Relaxed structures: WTiMo2Te8

Biaxial strain was applied to WTiMo2Te8 in the (100) plane. Positive strain is tensile. Indices refer to the conventional cell of the ordered crystal (Cm). The atoms and the rest of the lattice relaxed, so that the only stress is the imposed one.

WTiMo2Te8 (Cm), +0.5% biaxial strain in the (100) plane, relaxed in rev-vdW-DF2 (VASP):
{"group": "Cm", "cell": {"a": 28.211, "b": 3.587, "c": 6.246, "beta": 102.79}, "sites": [["Mo", "2a", 0.125, 0.5, 0.2895], ["Mo", "2a", 0.375, 0.5, 0.2081], ["Te", "2a", 0.0585, 0.5, 0.8919], ["Te", "2a", 0.0603, 0, 0.3905], ["Te", "2a", 0.1897, 0, 0.5201], ["Te", "2a", 0.1915, 0.5, 0.0245], ["Te", "2a", 0.3098, 0, 0.9769], ["Te", "2a", 0.3098, 0.5, 0.4763], ["Te", "2a", 0.4401, 0.5, 0.6065], ["Te", "2a", 0.4403, 0, 0.1075], ["Ti", "2a", 0.125, 0, 0.7985], ["W", "2a", 0.375, 0, 0.7098]]}

WTiMo2Te8 (Cm), +1% biaxial strain in the (100) plane, relaxed in rev-vdW-DF2 (VASP):
{"group": "Cm", "cell": {"a": 28.112, "b": 3.605, "c": 6.277, "beta": 102.9}, "sites": [["Mo", "2a", 0.1251, 0, 0.4586], ["Mo", "2a", 0.3749, 0, 0.0388], ["Te", "2a", 0.0597, 0.5, 0.2274], ["Te", "2a", 0.0599, 0, 0.7268], ["Te", "2a", 0.1902, 0, 0.8572], ["Te", "2a", 0.1903, 0.5, 0.3577], ["Te", "2a", 0.3086, 0, 0.6415], ["Te", "2a", 0.3103, 0.5, 0.1401], ["Te", "2a", 0.4397, 0.5, 0.2691], ["Te", "2a", 0.4414, 0, 0.7746], ["Ti", "2a", 0.375, 0.5, 0.548], ["W", "2a", 0.125, 0.5, 0.9602]]}

WTiMo2Te8 (Cm), +1.5% biaxial strain in the (100) plane, relaxed in rev-vdW-DF2 (VASP):
{"group": "Cm", "cell": {"a": 28.022, "b": 3.623, "c": 6.308, "beta": 103.0}, "sites": [["Mo", "2a", 0.1251, 0, 0.4586], ["Mo", "2a", 0.3749, 0, 0.0386], ["Te", "2a", 0.0597, 0.5, 0.2273], ["Te", "2a", 0.0599, 0, 0.7268], ["Te", "2a", 0.1902, 0, 0.8572], ["Te", "2a", 0.1902, 0.5, 0.3576], ["Te", "2a", 0.3086, 0, 0.6417], ["Te", "2a", 0.3103, 0.5, 0.14], ["Te", "2a", 0.4396, 0.5, 0.2688], ["Te", "2a", 0.4414, 0, 0.7749], ["Ti", "2a", 0.375, 0.5, 0.5483], ["W", "2a", 0.125, 0.5, 0.9602]]}

WTiMo2Te8 (Cm), +1.5% biaxial strain in the (100) plane, other dimensions held, relaxed in rev-vdW-DF2 (VASP):
{"group": "Cm", "cell": {"a": 28.355, "b": 3.623, "c": 6.308, "beta": 102.85}, "sites": [["Mo", "2a", 0.125, 0, 0.7915], ["Mo", "2a", 0.375, 0, 0.7113], ["Te", "2a", 0.0604, 0.5, 0.8929], ["Te", "2a", 0.0606, 0, 0.3936], ["Te", "2a", 0.1894, 0, 0.5223], ["Te", "2a", 0.1895, 0.5, 0.0221], ["Te", "2a", 0.3092, 0, 0.9762], ["Te", "2a", 0.311, 0.5, 0.4816], ["Te", "2a", 0.439, 0.5, 0.6097], ["Te", "2a", 0.4408, 0, 0.1074], ["Ti", "2a", 0.375, 0.5, 0.2016], ["W", "2a", 0.1249, 0.5, 0.2897]]}
